Relaxed structures: HgZnTe2

Hydrostatic pressure was applied to HgZnTe2. The atoms and the lattice relaxed at each pressure.

HgZnTe2 (I-42d), relaxed in LDA (VASP):
{"group": "I-42d", "cell": {"a": 6.235, "c": 12.39}, "sites": [["Hg", "4a", 0, 0, 0], ["Te", "8d", 0.2243, 0.75, 0.625], ["Zn", "4b", 0, 0, 0.5]]}

HgZnTe2 (I-42d), relaxed in N12 (VASP):
{"group": "I-42d", "cell": {"a": 6.332, "c": 12.576}, "sites": [["Hg", "4a", 0, 0, 0], ["Te", "8d", 0.2241, 0.75, 0.625], ["Zn", "4b", 0, 0, 0.5]]}

HgZnTe2 (I-42d), relaxed in HISS (our DFT code):
{"group": "I-42d", "cell": {"a": 6.316, "c": 12.569}, "sites": [["Hg", "4a", 0, 0, 0], ["Te", "8d", 0.2275, 0.75, 0.625], ["Zn", "4b", 0, 0, 0.5]]}

HgZnTe2 (I-42d), at 1.5 GPa, relaxed in HSE06 (our DFT code):
{"group": "I-42d", "cell": {"a": 6.292, "c": 12.513}, "sites": [["Hg", "4a", 0, 0, 0], ["Te", "8d", 0.2268, 0.75, 0.625], ["Zn", "4b", 0, 0, 0.5]]}

HgZnTe2 (I-42d), at 1.5 GPa, relaxed in PBEsol (our DFT code):
{"group": "I-42d", "cell": {"a": 6.231, "c": 12.375}, "sites": [["Hg", "4a", 0, 0, 0], ["Te", "8d", 0.2246, 0.75, 0.625], ["Zn", "4b", 0, 0, 0.5]]}

HgZnTe2 (I-42d), at 1.5 GPa, relaxed in r2SCAN (our DFT code):
{"group": "I-42d", "cell": {"a": 6.288, "c": 12.46}, "sites": [["Hg", "4a", 0, 0, 0], ["Te", "8d", 0.224, 0.75, 0.625], ["Zn", "4b", 0, 0, 0.5]]}

HgZnTe2 (I-42d), at 1.5 GPa, relaxed in LDA (VASP):
{"group": "I-42d", "cell": {"a": 6.18, "c": 12.271}, "sites": [["Hg", "4a", 0, 0, 0], ["Te", "8d", 0.2238, 0.75, 0.625], ["Zn", "4b", 0, 0, 0.5]]}

HgZnTe2 (I-42d), at 1.5 GPa, relaxed in N12 (VASP):
{"group": "I-42d", "cell": {"a": 6.264, "c": 12.437}, "sites": [["Hg", "4a", 0, 0, 0], ["Te", "8d", 0.2237, 0.75, 0.625], ["Zn", "4b", 0, 0, 0.5]]}

HgZnTe2 (I-42d), at 1.5 GPa, relaxed in HISS (our DFT code):
{"group": "I-42d", "cell": {"a": 6.256, "c": 12.445}, "sites": [["Hg", "4a", 0, 0, 0], ["Te", "8d", 0.227, 0.75, 0.625], ["Zn", "4b", 0, 0, 0.5]]}

HgZnTe2 (I-42d), at 3 GPa, relaxed in HSE06 (our DFT code):
{"group": "I-42d", "cell": {"a": 6.235, "c": 12.394}, "sites": [["Hg", "4a", 0, 0, 0], ["Te", "8d", 0.2263, 0.75, 0.625], ["Zn", "4b", 0, 0, 0.5]]}

HgZnTe2 (I-42d), at 3 GPa, relaxed in PBEsol (our DFT code):
{"group": "I-42d", "cell": {"a": 6.177, "c": 12.26}, "sites": [["Hg", "4a", 0, 0, 0], ["Te", "8d", 0.2242, 0.75, 0.625], ["Zn", "4b", 0, 0, 0.5]]}

HgZnTe2 (I-42d), at 3 GPa, relaxed in r2SCAN (our DFT code):
{"group": "I-42d", "cell": {"a": 6.233, "c": 12.341}, "sites": [["Hg", "4a", 0, 0, 0], ["Te", "8d", 0.2236, 0.75, 0.625], ["Zn", "4b", 0, 0, 0.5]]}

HgZnTe2 (I-42d), at 3 GPa, relaxed in LDA (VASP):
{"group": "I-42d", "cell": {"a": 6.131, "c": 12.167}, "sites": [["Hg", "4a", 0, 0, 0], ["Te", "8d", 0.2234, 0.75, 0.625], ["Zn", "4b", 0, 0, 0.5]]}

HgZnTe2 (I-42d), at 3 GPa, relaxed in N12 (VASP):
{"group": "I-42d", "cell": {"a": 6.206, "c": 12.318}, "sites": [["Hg", "4a", 0, 0, 0], ["Te", "8d", 0.2234, 0.75, 0.625], ["Zn", "4b", 0, 0, 0.5]]}

HgZnTe2 (I-42d), at 3 GPa, relaxed in HISS (our DFT code):
{"group": "I-42d", "cell": {"a": 6.203, "c": 12.336}, "sites": [["Hg", "4a", 0, 0, 0], ["Te", "8d", 0.2265, 0.75, 0.625], ["Zn", "4b", 0, 0, 0.5]]}

HgZnTe2 (I-42d), at 4.5 GPa, relaxed in HSE06 (our DFT code):
{"group": "I-42d", "cell": {"a": 6.185, "c": 12.288}, "sites": [["Hg", "4a", 0, 0, 0], ["Te", "8d", 0.2259, 0.75, 0.625], ["Zn", "4b", 0, 0, 0.5]]}

HgZnTe2 (I-42d), at 4.5 GPa, relaxed in PBEsol (our DFT code):
{"group": "I-42d", "cell": {"a": 6.13, "c": 12.158}, "sites": [["Hg", "4a", 0, 0, 0], ["Te", "8d", 0.2238, 0.75, 0.625], ["Zn", "4b", 0, 0, 0.5]]}

HgZnTe2 (I-42d), at 4.5 GPa, relaxed in r2SCAN (our DFT code):
{"group": "I-42d", "cell": {"a": 6.184, "c": 12.235}, "sites": [["Hg", "4a", 0, 0, 0], ["Te", "8d", 0.2233, 0.75, 0.625], ["Zn", "4b", 0, 0, 0.5]]}

HgZnTe2 (I-42d), at 4.5 GPa, relaxed in LDA (VASP):
{"group": "I-42d", "cell": {"a": 6.087, "c": 12.073}, "sites": [["Hg", "4a", 0, 0, 0], ["Te", "8d", 0.223, 0.75, 0.625], ["Zn", "4b", 0, 0, 0.5]]}

HgZnTe2 (I-42d), at 4.5 GPa, relaxed in N12 (VASP):
{"group": "I-42d", "cell": {"a": 6.156, "c": 12.213}, "sites": [["Hg", "4a", 0, 0, 0], ["Te", "8d", 0.2231, 0.75, 0.625], ["Zn", "4b", 0, 0, 0.5]]}

HgZnTe2 (I-42d), at 4.5 GPa, relaxed in HISS (our DFT code):
{"group": "I-42d", "cell": {"a": 6.157, "c": 12.238}, "sites": [["Hg", "4a", 0, 0, 0], ["Te", "8d", 0.2261, 0.75, 0.625], ["Zn", "4b", 0, 0, 0.5]]}
